Relaxed structures: NbW2Mo

In NbW2Mo, every W atom was replaced by V or Ta. Each began in the structure of NbW2Mo, and the atoms and the lattice relaxed within its symmetry.

NbW2Mo (F-43m), relaxed in LDA (VASP):
{"group": "F-43m", "cell": {"a": 6.316}, "sites": [["Mo", "4d", 0.25, 0.25, 0.75], ["Nb", "4a", 0, 0, 0], ["W", "4b", 0, 0, 0.5], ["W", "4c", 0.25, 0.25, 0.25]]}

NbW2Mo (F-43m), relaxed in SCAN+rVV10 (VASP):
{"group": "F-43m", "cell": {"a": 6.35}, "sites": [["Mo", "4d", 0.25, 0.25, 0.75], ["Nb", "4a", 0, 0, 0], ["W", "4b", 0, 0, 0.5], ["W", "4c", 0.25, 0.25, 0.25]]}

NbW2Mo (F-43m), relaxed in rSCAN (GPAW):
{"group": "F-43m", "cell": {"a": 6.377}, "sites": [["Mo", "4d", 0.25, 0.25, 0.75], ["Nb", "4a", 0, 0, 0], ["W", "4b", 0, 0, 0.5], ["W", "4c", 0.25, 0.25, 0.25]]}

NbW2Mo (F-43m), relaxed in HISS (our DFT code):
{"group": "F-43m", "cell": {"a": 6.355}, "sites": [["Mo", "4d", 0.25, 0.25, 0.75], ["Nb", "4a", 0, 0, 0], ["W", "4b", 0, 0, 0.5], ["W", "4c", 0.25, 0.25, 0.25]]}

NbW2Mo (F-43m), relaxed in BLYP (SIESTA):
{"group": "F-43m", "cell": {"a": 6.487}, "sites": [["Mo", "4d", 0.25, 0.25, 0.75], ["Nb", "4a", 0, 0, 0], ["W", "4b", 0, 0, 0.5], ["W", "4c", 0.25, 0.25, 0.25]]}

NbV2Mo (F-43m), relaxed in PBEsol (our DFT code):
{"group": "F-43m", "cell": {"a": 6.167}, "sites": [["Mo", "4d", 0.25, 0.25, 0.75], ["Nb", "4a", 0, 0, 0], ["V", "4b", 0, 0, 0.5], ["V", "4c", 0.25, 0.25, 0.25]]}

NbV2Mo (F-43m), relaxed in LDA (VASP):
{"group": "F-43m", "cell": {"a": 6.133}, "sites": [["Mo", "4d", 0.25, 0.25, 0.75], ["Nb", "4a", 0, 0, 0], ["V", "4b", 0, 0, 0.5], ["V", "4c", 0.25, 0.25, 0.25]]}

NbV2Mo (F-43m), relaxed in SCAN+rVV10 (VASP):
{"group": "F-43m", "cell": {"a": 6.186}, "sites": [["Mo", "4d", 0.25, 0.25, 0.75], ["Nb", "4a", 0, 0, 0], ["V", "4b", 0, 0, 0.5], ["V", "4c", 0.25, 0.25, 0.25]]}

NbV2Mo (F-43m), relaxed in rSCAN (GPAW):
{"group": "F-43m", "cell": {"a": 6.211}, "sites": [["Mo", "4d", 0.25, 0.25, 0.75], ["Nb", "4a", 0, 0, 0], ["V", "4b", 0, 0, 0.5], ["V", "4c", 0.25, 0.25, 0.25]]}

NbV2Mo (F-43m), relaxed in HSE06 (our DFT code):
{"group": "F-43m", "cell": {"a": 6.182}, "sites": [["Mo", "4d", 0.25, 0.25, 0.75], ["Nb", "4a", 0, 0, 0], ["V", "4b", 0, 0, 0.5], ["V", "4c", 0.25, 0.25, 0.25]]}

NbV2Mo (F-43m), relaxed in HISS (our DFT code):
{"group": "F-43m", "cell": {"a": 6.168}, "sites": [["Mo", "4d", 0.25, 0.25, 0.75], ["Nb", "4a", 0, 0, 0], ["V", "4b", 0, 0, 0.5], ["V", "4c", 0.25, 0.25, 0.25]]}

NbV2Mo (F-43m), relaxed in BLYP (SIESTA):
{"group": "F-43m", "cell": {"a": 6.323}, "sites": [["Mo", "4d", 0.25, 0.25, 0.75], ["Nb", "4a", 0, 0, 0], ["V", "4b", 0, 0, 0.5], ["V", "4c", 0.25, 0.25, 0.25]]}

NbTa2Mo (F-43m), relaxed in PBEsol (our DFT code):
{"group": "F-43m", "cell": {"a": 6.469}, "sites": [["Mo", "4d", 0.25, 0.25, 0.75], ["Nb", "4a", 0, 0, 0], ["Ta", "4b", 0, 0, 0.5], ["Ta", "4c", 0.25, 0.25, 0.25]]}

NbTa2Mo (F-43m), relaxed in LDA (VASP):
{"group": "F-43m", "cell": {"a": 6.437}, "sites": [["Mo", "4d", 0.25, 0.25, 0.75], ["Nb", "4a", 0, 0, 0], ["Ta", "4b", 0, 0, 0.5], ["Ta", "4c", 0.25, 0.25, 0.25]]}

NbTa2Mo (F-43m), relaxed in SCAN+rVV10 (VASP):
{"group": "F-43m", "cell": {"a": 6.471}, "sites": [["Mo", "4d", 0.25, 0.25, 0.75], ["Nb", "4a", 0, 0, 0], ["Ta", "4b", 0, 0, 0.5], ["Ta", "4c", 0.25, 0.25, 0.25]]}

NbTa2Mo (F-43m), relaxed in rSCAN (GPAW):
{"group": "F-43m", "cell": {"a": 6.512}, "sites": [["Mo", "4d", 0.25, 0.25, 0.75], ["Nb", "4a", 0, 0, 0], ["Ta", "4b", 0, 0, 0.5], ["Ta", "4c", 0.25, 0.25, 0.25]]}

NbTa2Mo (F-43m), relaxed in HSE06 (our DFT code):
{"group": "F-43m", "cell": {"a": 6.505}, "sites": [["Mo", "4d", 0.25, 0.25, 0.75], ["Nb", "4a", 0, 0, 0], ["Ta", "4b", 0, 0, 0.5], ["Ta", "4c", 0.25, 0.25, 0.25]]}

NbTa2Mo (F-43m), relaxed in HISS (our DFT code):
{"group": "F-43m", "cell": {"a": 6.5}, "sites": [["Mo", "4d", 0.25, 0.25, 0.75], ["Nb", "4a", 0, 0, 0], ["Ta", "4b", 0, 0, 0.5], ["Ta", "4c", 0.25, 0.25, 0.25]]}

NbTa2Mo (F-43m), relaxed in BLYP (SIESTA):
{"group": "F-43m", "cell": {"a": 6.615}, "sites": [["Mo", "4d", 0.25, 0.25, 0.75], ["Nb", "4a", 0, 0, 0], ["Ta", "4b", 0, 0, 0.5], ["Ta", "4c", 0.25, 0.25, 0.25]]}

NbTa2Mo (F-43m), held on the lattice of NbW2Mo, relaxed in r2SCAN (our DFT code):
{"group": "F-43m", "cell": {"a": 6.382}, "sites": [["Mo", "4d", 0.25, 0.25, 0.75], ["Nb", "4a", 0, 0, 0], ["Ta", "4b", 0, 0, 0.5], ["Ta", "4c", 0.25, 0.25, 0.25]]}

NbTa2Mo (F-43m), held on the lattice of NbW2Mo, relaxed in PBEsol (our DFT code):
{"group": "F-43m", "cell": {"a": 6.345}, "sites": [["Mo", "4d", 0.25, 0.25, 0.75], ["Nb", "4a", 0, 0, 0], ["Ta", "4b", 0, 0, 0.5], ["Ta", "4c", 0.25, 0.25, 0.25]]}

NbTa2Mo (F-43m), held on the lattice of NbW2Mo, relaxed in LDA (VASP):
{"group": "F-43m", "cell": {"a": 6.316}, "sites": [["Mo", "4d", 0.25, 0.25, 0.75], ["Nb", "4a", 0, 0, 0], ["Ta", "4b", 0, 0, 0.5], ["Ta", "4c", 0.25, 0.25, 0.25]]}

NbTa2Mo (F-43m), held on the lattice of NbW2Mo, relaxed in SCAN+rVV10 (VASP):
{"group": "F-43m", "cell": {"a": 6.35}, "sites": [["Mo", "4d", 0.25, 0.25, 0.75], ["Nb", "4a", 0, 0, 0], ["Ta", "4b", 0, 0, 0.5], ["Ta", "4c", 0.25, 0.25, 0.25]]}

NbTa2Mo (F-43m), held on the lattice of NbW2Mo, relaxed in rSCAN (GPAW):
{"group": "F-43m", "cell": {"a": 6.377}, "sites": [["Mo", "4d", 0.25, 0.25, 0.75], ["Nb", "4a", 0, 0, 0], ["Ta", "4b", 0, 0, 0.5], ["Ta", "4c", 0.25, 0.25, 0.25]]}

NbTa2Mo (F-43m), held on the lattice of NbW2Mo, relaxed in HSE06 (our DFT code):
{"group": "F-43m", "cell": {"a": 6.365}, "sites": [["Mo", "4d", 0.25, 0.25, 0.75], ["Nb", "4a", 0, 0, 0], ["Ta", "4b", 0, 0, 0.5], ["Ta", "4c", 0.25, 0.25, 0.25]]}

NbTa2Mo (F-43m), held on the lattice of NbW2Mo, relaxed in HISS (our DFT code):
{"group": "F-43m", "cell": {"a": 6.355}, "sites": [["Mo", "4d", 0.25, 0.25, 0.75], ["Nb", "4a", 0, 0, 0], ["Ta", "4b", 0, 0, 0.5], ["Ta", "4c", 0.25, 0.25, 0.25]]}

NbTa2Mo (F-43m), held on the lattice of NbW2Mo, relaxed in BLYP (SIESTA):
{"group": "F-43m", "cell": {"a": 6.487}, "sites": [["Mo", "4d", 0.25, 0.25, 0.75], ["Nb", "4a", 0, 0, 0], ["Ta", "4b", 0, 0, 0.5], ["Ta", "4c", 0.25, 0.25, 0.25]]}
